Relaxed structures: MgCo6Ga6

In MgCo6Ga6, every Co atom was replaced by Mn, Fe or Ir. Each began in the structure of MgCo6Ga6, and the atoms and the lattice relaxed within its symmetry.

MgIr6Ga6 (P6/mmm), held on the lattice of MgCo6Ga6, relaxed in PBEsol (Quantum ESPRESSO):
{"group": "P6/mmm", "cell": {"a": 4.917, "c": 7.938}, "sites": [["Ga", "2c", "1/3", "2/3", 0], ["Ga", "2d", "1/3", "2/3", 0.5], ["Ga", "2e", 0, 0, 0.3504], ["Ir", "6i", 0, 0.5, 0.2462], ["Mg", "1a", 0, 0, 0]]}
